Crystal record: MoZrSnSe6 (R3)

This crystal was modelled from HfZrSnSe6 (R3; itself made from HfSe2 by substitution) by replacing Hf by Mo.

Our DFT code relaxed the cell in r2SCAN+rVV10, with our DFT code's soft PAW datasets, plane waves to 500 eV, Gaussian smearing of 0.1 eV. That geometry also served for the hybrid HSE06 (our DFT code). A copy was also relaxed with rVV10 (our DFT code) and BEEF-vdW (VASP).

Computing times, on virtual CPUs of a shared AMD EPYC server
Method | k-points | One run
r2SCAN+rVV10 (our DFT code) | 5×5×5 | 83 s on 1 CPU
r2SCAN+rVV10 (VASP) | 5×5×5 | not given
rVV10 (our DFT code) | 5×5×5 | 53 s on 1 CPU
BEEF-vdW (VASP) | 5×5×5 | not given
r2SCAN (our DFT code) | 5×5×5 | 60 s on 1 CPU
HISS+SOC (our DFT code) | 3×3×3 | 6 min on 4 CPUs
HSE06 (our DFT code) | 5×5×5 | 76 s on 6 CPUs
PBEsol+DMFT (w2dynamics) | 6×6×6 | not given
One run is the wall time to compute the 9-atom cell from scratch, at fixed geometry with those k-points, plus any analysis of its bands, orbitals and charges, which differs between methods. DMFT's k-points and times are for primitive cells, which can have fewer atoms, and one run covers its bands and all the iterations of its loop.

A machine-learned potential finds that this structure, once disturbed, distorts and gains at least 5 meV per atom. BEEF-vdW is a GGA with nonlocal correlation for dispersion forces, fitted with surface chemistry in mind. BEEF-vdW typically makes a semiconductor's gap 0.9 eV too narrow.

The crystal is trigonal, R3 (No. 146, hexagonal axes), with a = 6.572 Å, c = 17.832 Å. Its sites are Se 9b (0.3473, 0.0178, 0.2481), 9b (0.3027, 0.3137, 0.0851); Zr 3a (0, 0, 0.3368); Sn 3a (0, 0, 0.6727); Mo 3a (0, 0, 0.9909). Zr has 6 Se at 2.66 to 2.73 Å; Sn has 6 Se at 2.72 to 2.79 Å; Mo has 6 Se at 2.49 to 2.63 Å.

At 0 K, r2SCAN+rVV10 finds no imaginary vibration at the zone centre.

Property | r2SCAN+rVV10 | HSE06 | rVV10 | BEEF-vdW
Band gap (eV) | 0.08 | 0.21 | 0.00 | 0.21
Formation energy (eV/atom) | −0.736 | n/a | −0.598 | −0.606
Volume per atom (Å³) | 24.70 | n/a | 25.62 | 27.26
Bulk modulus (GPa) | n/a | n/a | 31 | n/a
Shear modulus (GPa) | n/a | n/a | 16 | n/a
Highest TO phonon at Γ (cm⁻¹) | 243 | n/a | 230 | n/a

Dynamical mean-field theory (PBEsol+DMFT in w2dynamics; U = 3.2 eV and J = 0.53 eV on Mo d; a static U of 3 eV on Se p) describes the paramagnet at 600 K. Such results depend on U and J, and some true Mott insulators stay metals. The paramagnet is a semimetal, or has a gap too narrow to survive at this temperature. It has no large unscreened d moment.